Relaxed structures: TaMoS2Se2

In TaMoS2Se2, every Ta atom was replaced by V, Nb or W. Each began in the structure of TaMoS2Se2, and the atoms and the lattice relaxed within its symmetry.

VMoS2Se2 (P-6m2), held on the lattice of TaMoS2Se2, spin-polarized, relaxed in PBE+D3(BJ) (VASP):
{"group": "P-6m2", "cell": {"a": 3.286, "c": 12.365}, "sites": [["Mo", "1f", "2/3", "1/3", 0.5], ["S", "2h", "1/3", "2/3", 0.3768], ["Se", "2i", "2/3", "1/3", 0.1296], ["V", "1c", "1/3", "2/3", 0]]}
